Computed properties of Nb2Ge3 (C2/m)

Nb2Ge3 was built from Ta2Al3 (C2/m) by replacing Al by Ge, then replacing Ta by Nb.

Method
We optimised the atoms and lattice with plane-wave r2SCAN in VASP, keeping the symmetry. For comparison we relaxed it with PBEsol (GPAW) and the machine-learned potential PET-OMat-S.

Computing times, on virtual CPUs of a shared Intel Xeon server
Method | k-points | One run
r2SCAN (VASP) | 11×11×8 | not given
r2SCAN (GPAW) | 11×11×8 | 4.2 min on 8 CPUs
PBEsol (GPAW) | 11×11×8 | 2.6 min on 4 CPUs
PET-OMat-S | n/a | under 1 s on 1 CPU
One run is the wall time to compute the 5-atom cell from scratch, at fixed geometry with those k-points, plus any analysis of its bands, orbitals and charges, which differs between methods.

The density of states is a broadened average over interpolated bands, and can be 20% or more from the value at the Fermi level itself.

Properties
Property | r2SCAN | PBEsol | PET-OMat-S
Formation energy (eV/atom) | −0.229 | −0.332 | −0.231
Volume per atom (Å³) | 16.62 | 16.26 | 17.04
Bulk modulus (GPa) | n/a | n/a | 130
Density of states at E_F (states/eV per atom) | 0.30 | 0.32 | n/a

It has no band gap in r2SCAN, and the states at the Fermi level are mainly Nb d.

Stability
At 0 K, PET-OMat-S finds no imaginary vibration in a supercell of 40 atoms.

Structure
The crystal is monoclinic (C2/m). Its primitive cell in extended XYZ format, in Å:
5
Lattice="4.9029 -1.8199 0.01 4.9029 1.8199 0.01 -4.5551 0 4.6459" pbc="T T T"
Ge 0 0 0
Ge -1.569 0 3.578
Ge 6.819 0 1.088
Nb 1.251 0 3.095
Nb 4 0 1.571